Relaxed structures: CrBr2

The crystal structure of CrBr2 was changed from P42/mnm to C2/m or octahedral (1T). The composition was held, and the atoms and the lattice relaxed within each structure's symmetry.

CrBr2 (P42/mnm), spin-polarized, relaxed in PBE+D3(BJ) (VASP):
{"group": "P4_2/mnm", "cell": {"a": 6.309, "c": 3.795}, "sites": [["Br", "4f", 0.1944, 0.8056, 0.5], ["Cr", "2a", 0, 0, 0]]}

CrBr2 (C2/m), spin-polarized, not the ground state, relaxed in PBE+D3(BJ) (VASP):
{"group": "C2/m", "cell": {"a": 7.047, "b": 3.621, "c": 6.149, "beta": 94.77}, "sites": [["Br", "4i", 0.1485, 0.5, 0.2458], ["Cr", "2a", 0, 0, 0]]}

CrBr2 (P-3m1), spin-polarized, unstable to distortion according to a learned potential, relaxed in PBE+D3(BJ) (VASP):
{"group": "P-3m1", "cell": {"a": 3.762, "c": 6.044}, "sites": [["Br", "2d", "1/3", "2/3", 0.247], ["Cr", "1a", 0, 0, 0]]}
